Computed properties of NbZrTi2O8 (P-4m2)

This crystal was derived from HfZrTi2O8 (P-4m2; itself made from HfO2 by substitution) by replacing Hf by Nb.

We optimised the atoms and lattice with plane-wave PBEsol in VASP, keeping the symmetry. For comparison we relaxed it with the machine-learned potential MACE-MPA-0.

Computing times, on virtual CPUs of a shared server
Method | k-points | One run
PBEsol (VASP) | 9×9×3 | 5.2 min on 2 CPUs
MACE-MPA-0 | n/a | under 1 s on 1 CPU
One run is the wall time to compute the 12-atom cell from scratch, at fixed geometry with those k-points, plus any analysis of its bands, orbitals and charges, which differs between methods.

A machine-learned potential finds that this structure, once disturbed, distorts and gains at least 84 meV per atom. The density of states is a broadened average over interpolated bands, and can be 20% or more from the value at the Fermi level itself. The orbitals' densities at the program's own Fermi level add up to more than the PBEsol density of states. Two such values in three are over 10% too low, and some by half. PBEsol often misses the gap of magnetic compounds like this one. The spins were started parallel, and another order may lie lower.

Property | Method and value
Formation energy (eV/atom) | PBEsol gives −3.021, MACE-MPA-0 gives −3.016
Spin moment per atom (μB) | PBEsol gives 0.07
Volume per atom (Å³) | PBEsol gives 10.22, MACE-MPA-0 gives 10.85
Density of states within 0.4 eV of E_F (states/eV per atom) | PBEsol gives 0.35

It has no band gap in PBEsol, and the states at the Fermi level are mainly Ti d and Nb d. Local-orbital PBE in the program CP2K has no result, as it failed a test of convergence.

At 0 K, MACE-MPA-0 finds it unstable, with imaginary vibration at the zone centre (down to 120i cm⁻¹).

The crystal is tetragonal (P-4m2). Its primitive cell in JSON:
{"lattice_angstrom": [[3.4674, 0.0, 0.0], [0.0, 3.4674, 0.0], [0.0, 0.0, 10.2009]], "species": ["O", "O", "O", "O", "O", "O", "O", "O", "Ti", "Ti", "Zr", "Nb"], "fractional": [[0.0, 0.5, 0.344], [0.5, 0.0, 0.4109], [0.5, 0.0, 0.1633], [0.0, 0.5, 0.1008], [0.0, 0.5, 0.8367], [0.5, 0.0, 0.8992], [0.5, 0.0, 0.656], [0.0, 0.5, 0.5891], [0.5, 0.5, 0.2475], [0.5, 0.5, 0.7525], [0.0, 0.0, 0.0], [0.0, 0.0, 0.5]]}